Relaxed structures: CrMnAs2

Films of CrMnAs2 with (010) faces were cut to different thicknesses. Each has the bulk's composition, and bare surfaces. Indices refer to the conventional cell of the ordered crystal (Pmc21). The in-plane lattice was held at the bulk's, and all atoms relaxed.

The (010) surface of CrMnAs2 (Pmc21), 6.1 Å film, spin-polarized, relaxed in PBEsol:
8
Lattice="5.5756 0 0 0 3.2492 0 0 0 18.3769" pbc="T T F"
Cr 5.503 1.625 6.64
As 3.906 0 7.234
As 1.709 1.625 8.098
Mn 0.033 0 8.912
Mn 2.821 0 9.465
As 4.497 1.625 10.279
As 1.118 0 11.143
Cr 2.715 1.625 11.737

The (010) surface of CrMnAs2 (Pmc21), 12.2 Å film, spin-polarized, relaxed in PBEsol:
16
Lattice="5.5756 0 0 0 3.2492 0 0 0 24.4567" pbc="T T F"
Cr 5.49 1.625 6.657
As 3.873 0 7.239
As 1.696 1.625 8.125
Mn 0.019 0 8.865
Mn 2.82 0 9.493
As 4.507 1.625 10.262
As 1.11 0 11.134
Cr 2.788 1.625 11.871
Cr 0 1.625 12.586
As 3.898 0 13.323
As 1.719 1.625 14.194
Mn 0.032 0 14.963
Mn 2.807 0 15.591
As 4.484 1.625 16.332
As 1.086 0 17.218
Cr 2.702 1.625 17.8

The (010) surface of CrMnAs2 (Pmc21), 18.2 Å film, spin-polarized, relaxed in PBEsol:
24
Lattice="5.5756 0 0 0 3.2492 0 0 0 30.5365" pbc="T T F"
Cr 5.485 1.625 6.658
As 3.866 0 7.239
As 1.69 1.625 8.127
Mn 0.012 0 8.867
Mn 2.812 0 9.499
As 4.497 1.625 10.261
As 1.107 0 11.135
Cr 2.781 1.625 11.871
Cr 5.567 1.625 12.58
As 3.894 0 13.316
As 1.712 1.625 14.199
Mn 0.031 0 14.925
Mn 2.819 0 15.612
As 4.5 1.625 16.338
As 1.106 0 17.22
Cr 2.779 1.625 17.956
Cr 5.569 1.625 18.666
As 3.894 0 19.402
As 1.709 1.625 20.275
Mn 0.025 0 21.038
Mn 2.8 0 21.67
As 4.478 1.625 22.409
As 1.078 0 23.298
Cr 2.697 1.625 23.879
